Relaxed structures: Hf2NbN3

The Nb and Hf atoms of Hf2NbN3 were arranged in different patterns on the sites that they share. All patterns used one cell of 12 atoms with 6 of these sites, and the atoms and the lattice relaxed.

Hf2NbN3 (Cmmm), relaxed in r2SCAN (VASP):
{"group": "Cmmm", "cell": {"a": 4.478, "b": 13.555, "c": 4.472}, "sites": [["Hf", "2a", 0, 0, 0], ["Hf", "2c", 0, 0.5, 0.5], ["Hf", "4j", 0, 0.1709, 0.5], ["N", "2b", 0, 0.5, 0], ["N", "2d", 0, 0, 0.5], ["N", "4i", 0, 0.1577, 0], ["N", "4j", 0, 0.3368, 0.5], ["Nb", "4i", 0, 0.3211, 0]]}

Hf2NbN3 (Cmmm), relaxed in PBEsol (VASP):
{"group": "Cmmm", "cell": {"a": 4.454, "b": 13.383, "c": 4.456}, "sites": [["Hf", "2b", 0, 0.5, 0], ["Hf", "2d", 0, 0, 0.5], ["Hf", "4j", 0, 0.3319, 0.5], ["N", "2a", 0, 0, 0], ["N", "2c", 0, 0.5, 0.5], ["N", "4i", 0, 0.3373, 0], ["N", "4j", 0, 0.1667, 0.5], ["Nb", "4i", 0, 0.1737, 0]]}

Hf2NbN3 (Cmcm), relaxed in r2SCAN (VASP):
{"group": "Cmcm", "cell": {"a": 4.482, "b": 13.477, "c": 4.477}, "sites": [["Hf", "4c", 0, 0.2535, 0.25], ["Hf", "4c", 0, 0.4214, 0.75], ["N", "4c", 0, 0.0893, 0.25], ["N", "4c", 0, 0.2522, 0.75], ["N", "4c", 0, 0.4159, 0.25], ["Nb", "4c", 0, 0.0779, 0.75]]}
